Relaxed structures: C2H4N2Se2

Hydrostatic pressure was applied to C2H4N2Se2. The atoms and the lattice relaxed at each pressure.

C2H4N2Se2 (P21/c), relaxed in r2SCAN+D3(BJ) (our DFT code):
{"group": "P2_1/c", "cell": {"a": 4.116, "b": 8.315, "c": 8.195, "beta": 106.36}, "sites": [["C", "4e", 0.1897, 0.6713, 0.6195], ["H", "4e", 0.1395, 0.7012, 0.0978], ["H", "4e", 0.1947, 0.1318, 0.0988], ["N", "4e", 0.0076, 0.0815, 0.0009], ["Se", "4e", 0.4933, 0.0996, 0.6953]]}

C2H4N2Se2 (P21/c), at 0.5 GPa, relaxed in HSE06+D3 (VASP):
{"group": "P2_1/c", "cell": {"a": 4.058, "b": 8.155, "c": 8.324, "beta": 105.98}, "sites": [["C", "4e", 0.1657, 0.6716, 0.6274], ["H", "4e", 0.1038, 0.6988, 0.1121], ["H", "4e", 0.2031, 0.1342, 0.0931], ["N", "4e", 0.0167, 0.0824, 0.9969], ["Se", "4e", 0.4821, 0.5968, 0.8086]]}

C2H4N2Se2 (P21/c), at 0.5 GPa, relaxed in rVV10 (our DFT code):
{"group": "P2_1/c", "cell": {"a": 4.026, "b": 8.213, "c": 8.155, "beta": 104.68}, "sites": [["C", "4e", 0.1791, 0.6732, 0.6262], ["H", "4e", 0.1235, 0.6968, 0.109], ["H", "4e", 0.2008, 0.1362, 0.0949], ["N", "4e", 0.0118, 0.0832, 0.998], ["Se", "4e", 0.4974, 0.5977, 0.812]]}

C2H4N2Se2 (P21/c), at 0.5 GPa, relaxed in r2SCAN+D3(BJ) (our DFT code):
{"group": "P2_1/c", "cell": {"a": 4.006, "b": 8.118, "c": 8.194, "beta": 104.71}, "sites": [["C", "4e", 0.1669, 0.6743, 0.6257], ["H", "4e", 0.1052, 0.6956, 0.1086], ["H", "4e", 0.2038, 0.1341, 0.0951], ["N", "4e", 0.016, 0.0831, 0.9982], ["Se", "4e", 0.4819, 0.5993, 0.8084]]}

C2H4N2Se2 (P21/c), at 1 GPa, relaxed in HSE06+D3 (VASP):
{"group": "P2_1/c", "cell": {"a": 3.969, "b": 7.945, "c": 8.361, "beta": 104.97}, "sites": [["C", "4e", 0.1412, 0.6739, 0.633], ["H", "4e", 0.0655, 0.6945, 0.1219], ["H", "4e", 0.2148, 0.1361, 0.0897], ["N", "4e", 0.0267, 0.0836, 0.9942], ["Se", "4e", 0.4587, 0.5955, 0.8115]]}

C2H4N2Se2 (P21/c), at 1 GPa, relaxed in rVV10 (our DFT code):
{"group": "P2_1/c", "cell": {"a": 3.95, "b": 8.03, "c": 8.201, "beta": 103.56}, "sites": [["C", "4e", 0.1571, 0.6757, 0.6312], ["H", "4e", 0.0901, 0.6922, 0.1181], ["H", "4e", 0.2103, 0.138, 0.0916], ["N", "4e", 0.0204, 0.0845, 0.9956], ["Se", "4e", 0.475, 0.5969, 0.8139]]}

C2H4N2Se2 (P21/c), at 1 GPa, relaxed in r2SCAN+D3(BJ) (our DFT code):
{"group": "P2_1/c", "cell": {"a": 3.939, "b": 7.969, "c": 8.183, "beta": 103.75}, "sites": [["C", "4e", 0.1523, 0.6763, 0.6295], ["H", "4e", 0.0824, 0.6918, 0.1153], ["H", "4e", 0.2107, 0.1359, 0.0929], ["N", "4e", 0.0219, 0.0842, 0.9965], ["Se", "4e", 0.4673, 0.5985, 0.8106]]}

C2H4N2Se2 (P21/c), at 2 GPa, relaxed in HSE06+D3 (VASP):
{"group": "P2_1/c", "cell": {"a": 3.869, "b": 7.766, "c": 8.282, "beta": 103.75}, "sites": [["C", "4e", 0.1316, 0.6759, 0.6363], ["H", "4e", 0.0507, 0.6898, 0.1275], ["H", "4e", 0.2204, 0.1393, 0.0881], ["N", "4e", 0.0306, 0.085, 0.993], ["Se", "4e", 0.45, 0.5937, 0.8141]]}

C2H4N2Se2 (P21/c), at 2 GPa, relaxed in rVV10 (our DFT code):
{"group": "P2_1/c", "cell": {"a": 3.861, "b": 7.84, "c": 8.173, "beta": 102.35}, "sites": [["C", "4e", 0.1415, 0.6782, 0.6348], ["H", "4e", 0.066, 0.6873, 0.1245], ["H", "4e", 0.2178, 0.1404, 0.0897], ["N", "4e", 0.0265, 0.0859, 0.9941], ["Se", "4e", 0.4595, 0.5956, 0.8159]]}

C2H4N2Se2 (P21/c), at 2 GPa, relaxed in r2SCAN+D3(BJ) (our DFT code):
{"group": "P2_1/c", "cell": {"a": 3.852, "b": 7.802, "c": 8.113, "beta": 102.53}, "sites": [["C", "4e", 0.1406, 0.6787, 0.6327], ["H", "4e", 0.064, 0.6872, 0.121], ["H", "4e", 0.2173, 0.1383, 0.0914], ["N", "4e", 0.0267, 0.0855, 0.9952], ["Se", "4e", 0.456, 0.5976, 0.813]]}
